Relaxed structures: SO3

In SO3, every S atom was replaced by Se or Te. Each began in the structure of SO3, and the atoms and the lattice relaxed within its symmetry.

SO3 (Ama2), unstable to distortion according to a learned potential, relaxed in HSE06+D3 (VASP):
{"group": "Ama2", "cell": {"a": 4.732, "b": 9.308, "c": 4.834}, "sites": [["O", "4a", 0, 0, 0.1403], ["O", "4b", 0.25, 0.0757, 0.7159], ["O", "4b", 0.25, 0.2228, 0.14], ["S", "4b", 0.25, 0.0916, 0.0019]]}

SO3 (Ama2), unstable to distortion according to a learned potential, relaxed in rev-vdW-DF2 (VASP):
{"group": "Ama2", "cell": {"a": 4.826, "b": 9.026, "c": 4.775}, "sites": [["O", "4a", 0, 0, 0.8489], ["O", "4b", 0.25, 0.2658, 0.3603], ["O", "4b", 0.25, 0.4242, 0.7932], ["S", "4b", 0.25, 0.4044, 0.4995]]}

SO3 (Ama2), unstable to distortion according to a learned potential, relaxed in r2SCAN+D3(BJ) (VASP):
{"group": "Ama2", "cell": {"a": 4.772, "b": 8.92, "c": 4.694}, "sites": [["O", "4a", 0, 0, 0.8503], ["O", "4b", 0.25, 0.2656, 0.3584], ["O", "4b", 0.25, 0.4235, 0.7945], ["S", "4b", 0.25, 0.4044, 0.4987]]}

SeO3 (Ama2), unstable to distortion according to a learned potential, relaxed in HSE06+D3 (VASP):
{"group": "Ama2", "cell": {"a": 5.188, "b": 9.447, "c": 5.01}, "sites": [["O", "4a", 0, 0, 0.8457], ["O", "4b", 0.25, 0.2535, 0.3472], ["O", "4b", 0.25, 0.4201, 0.8107], ["Se", "4b", 0.25, 0.4004, 0.4982]]}

SeO3 (Ama2), unstable to distortion according to a learned potential, relaxed in rev-vdW-DF2 (VASP):
{"group": "Ama2", "cell": {"a": 5.322, "b": 9.054, "c": 4.942}, "sites": [["O", "4a", 0, 0, 0.1651], ["O", "4b", 0.25, 0.0857, 0.6762], ["O", "4b", 0.25, 0.2626, 0.1571], ["Se", "4b", 0.25, 0.1062, 0.9996]]}

SeO3 (Ama2), unstable to distortion according to a learned potential, relaxed in r2SCAN+D3(BJ) (VASP):
{"group": "Ama2", "cell": {"a": 5.225, "b": 9.009, "c": 4.857}, "sites": [["O", "4a", 0, 0, 0.1629], ["O", "4b", 0.25, 0.0844, 0.676], ["O", "4b", 0.25, 0.2602, 0.1586], ["Se", "4b", 0.25, 0.1051, 0.0006]]}

TeO3 (Ama2), unstable to distortion according to a learned potential, relaxed in HSE06+D3 (VASP):
{"group": "Ama2", "cell": {"a": 5.628, "b": 8.695, "c": 5.303}, "sites": [["O", "4a", 0, 0, 0.8784], ["O", "4b", 0.25, 0.2177, 0.2885], ["O", "4b", 0.25, 0.3653, 0.8332], ["Te", "4b", 0.25, 0.3731, 0.5018]]}

TeO3 (Ama2), unstable to distortion according to a learned potential, relaxed in rev-vdW-DF2 (VASP):
{"group": "Ama2", "cell": {"a": 5.715, "b": 8.298, "c": 5.202}, "sites": [["O", "4a", 0, 0, 0.8615], ["O", "4b", 0.25, 0.1979, 0.2852], ["O", "4b", 0.25, 0.3498, 0.8501], ["Te", "4b", 0.25, 0.3661, 0.505]]}

TeO3 (Ama2), unstable to distortion according to a learned potential, relaxed in r2SCAN+D3(BJ) (VASP):
{"group": "Ama2", "cell": {"a": 5.618, "b": 8.207, "c": 5.198}, "sites": [["O", "4a", 0, 0, 0.8697], ["O", "4b", 0.25, 0.1997, 0.2834], ["O", "4b", 0.25, 0.3489, 0.8447], ["Te", "4b", 0.25, 0.3651, 0.5042]]}
